Relaxed structures: HfPtPd2

The outermost plane of Pd on both faces of a (100) film of HfPtPd2 was replaced by Ni, Cu or Ag. The film has 20 atoms in its cell. They relaxed, at the in-plane lattice that an earlier step gave it.

A (100) film of HfPtPd2, about 10 Å thick ({110} on the underlying tetragonal axes), relaxed in PBEsol:
20
Lattice="8.0378 0 0 0 3.9536 0 0 0 20.9073" pbc="T T F"
Pd 2.059 0 6.525
Pd 5.978 0 6.525
Pt 0 1.977 6.583
Hf 4.019 1.977 6.639
Pt 4.019 0 8.421
Hf 0 0 8.454
Pd 2.045 1.977 8.503
Pd 5.993 1.977 8.503
Pd 2.026 0 10.454
Pd 6.012 0 10.454
Pt 0 1.977 10.454
Hf 4.019 1.977 10.454
Pd 2.045 1.977 12.405
Pd 5.993 1.977 12.405
Hf 0 0 12.454
Pt 4.019 0 12.487
Pt 0 1.977 14.324
Hf 4.019 1.977 14.268
Pd 2.059 0 14.382
Pd 5.978 0 14.382

A (100) film of HfPtPd2, about 10 Å thick ({110} on the underlying tetragonal axes), relaxed in r2SCAN:
20
Lattice="8.0378 0 0 0 3.9536 0 0 0 20.9073" pbc="T T F"
Pd 2.084 0 6.45
Pd 5.954 0 6.45
Pt 0 1.977 6.534
Hf 4.019 1.977 6.604
Hf 0 0 8.421
Pt 4.019 0 8.402
Pd 2.037 1.977 8.478
Pd 6.001 1.977 8.478
Pd 2.027 0 10.454
Pd 6.011 0 10.454
Pt 0 1.977 10.454
Hf 4.019 1.977 10.454
Pd 2.037 1.977 12.429
Pd 6.001 1.977 12.429
Hf 0 0 12.486
Pt 4.019 0 12.506
Hf 4.019 1.977 14.303
Pt 0 1.977 14.374
Pd 2.084 0 14.457
Pd 5.954 0 14.457

A (100) film of HfPtPd2, about 10 Å thick ({110} on the underlying tetragonal axes), with Ni for the outermost Pd, relaxed in PBEsol:
20
Lattice="8.0378 0 0 0 3.9536 0 0 0 20.8571" pbc="T T F"
Pt 0 1.977 6.605
Hf 4.019 1.977 6.616
Ni 2.003 0 6.748
Ni 6.035 0 6.748
Pt 4.019 0 8.343
Hf 0 0 8.463
Pd 2.062 1.977 8.455
Pd 5.975 1.977 8.455
Pd 2.048 0 10.429
Pd 5.99 0 10.429
Pt 0 1.977 10.429
Hf 4.019 1.977 10.429
Hf 0 0 12.394
Pd 2.062 1.977 12.402
Pd 5.975 1.977 12.402
Pt 4.019 0 12.514
Ni 2.003 0 14.109
Ni 6.035 0 14.109
Hf 4.019 1.977 14.241
Pt 0 1.977 14.252

A (100) film of HfPtPd2, about 10 Å thick ({110} on the underlying tetragonal axes), with Ni for the outermost Pd, relaxed in r2SCAN:
20
Lattice="8.0378 0 0 0 3.9536 0 0 0 20.8571" pbc="T T F"
Pt 0 1.977 6.556
Hf 4.019 1.977 6.575
Ni 2.023 0 6.694
Ni 6.015 0 6.694
Pt 4.019 0 8.317
Hf 0 0 8.432
Pd 2.056 1.977 8.433
Pd 5.982 1.977 8.433
Pd 2.05 0 10.429
Pd 5.988 0 10.429
Pt 0 1.977 10.429
Hf 4.019 1.977 10.429
Hf 0 0 12.425
Pd 2.056 1.977 12.425
Pd 5.982 1.977 12.425
Pt 4.019 0 12.541
Ni 2.023 0 14.163
Ni 6.015 0 14.163
Pt 0 1.977 14.301
Hf 4.019 1.977 14.282

A (100) film of HfPtPd2, about 10 Å thick ({110} on the underlying tetragonal axes), with Cu for the outermost Pd, relaxed in PBEsol:
20
Lattice="8.0378 0 0 0 3.9536 0 0 0 20.8571" pbc="T T F"
Pt 0 1.977 6.6
Cu 1.95 0 6.66
Cu 6.087 0 6.66
Hf 4.019 1.977 6.651
Pt 4.019 0 8.352
Pd 2.058 1.977 8.446
Pd 5.98 1.977 8.446
Hf 0 0 8.487
Pd 2.05 0 10.429
Pd 5.988 0 10.429
Pt 0 1.977 10.429
Hf 4.019 1.977 10.429
Hf 0 0 12.37
Pd 2.058 1.977 12.411
Pd 5.98 1.977 12.411
Pt 4.019 0 12.506
Cu 1.95 0 14.197
Cu 6.087 0 14.197
Hf 4.019 1.977 14.206
Pt 0 1.977 14.257

A (100) film of HfPtPd2, about 10 Å thick ({110} on the underlying tetragonal axes), with Cu for the outermost Pd, relaxed in r2SCAN:
20
Lattice="8.0378 0 0 0 3.9536 0 0 0 20.8571" pbc="T T F"
Pt 0 1.977 6.549
Cu 1.956 0 6.603
Cu 6.082 0 6.603
Hf 4.019 1.977 6.613
Pt 4.019 0 8.326
Pd 2.052 1.977 8.419
Pd 5.986 1.977 8.419
Hf 0 0 8.458
Pd 2.052 0 10.429
Pd 5.986 0 10.429
Pt 0 1.977 10.429
Hf 4.019 1.977 10.429
Hf 0 0 12.4
Pd 2.052 1.977 12.438
Pd 5.986 1.977 12.438
Pt 4.019 0 12.531
Hf 4.019 1.977 14.244
Cu 1.956 0 14.254
Cu 6.082 0 14.254
Pt 0 1.977 14.308

A (100) film of HfPtPd2, about 10 Å thick ({110} on the underlying tetragonal axes), with Ag for the outermost Pd, relaxed in PBEsol:
20
Lattice="8.0378 0 0 0 3.9536 0 0 0 20.8571" pbc="T T F"
Ag 1.963 0 6.346
Ag 6.075 0 6.346
Pt 0 1.977 6.562
Hf 4.019 1.977 6.663
Pt 4.019 0 8.386
Hf 0 0 8.468
Pd 2.047 1.977 8.458
Pd 5.991 1.977 8.458
Pd 2.031 0 10.429
Pd 6.007 0 10.429
Pt 0 1.977 10.429
Hf 4.019 1.977 10.429
Hf 0 0 12.389
Pd 2.047 1.977 12.399
Pd 5.991 1.977 12.399
Pt 4.019 0 12.471
Hf 4.019 1.977 14.194
Pt 0 1.977 14.295
Ag 1.963 0 14.512
Ag 6.075 0 14.512

A (100) film of HfPtPd2, about 10 Å thick ({110} on the underlying tetragonal axes), with Ag for the outermost Pd, relaxed in r2SCAN:
20
Lattice="8.0378 0 0 0 3.9536 0 0 0 20.8571" pbc="T T F"
Ag 1.968 0 6.243
Ag 6.07 0 6.243
Pt 0 1.977 6.515
Hf 4.019 1.977 6.63
Hf 0 0 8.438
Pt 4.019 0 8.363
Pd 2.041 1.977 8.433
Pd 5.997 1.977 8.433
Pd 2.032 0 10.429
Pd 6.006 0 10.429
Pt 0 1.977 10.429
Hf 4.019 1.977 10.429
Hf 0 0 12.419
Pd 2.041 1.977 12.424
Pd 5.997 1.977 12.424
Pt 4.019 0 12.495
Hf 4.019 1.977 14.227
Pt 0 1.977 14.342
Ag 1.968 0 14.614
Ag 6.07 0 14.614
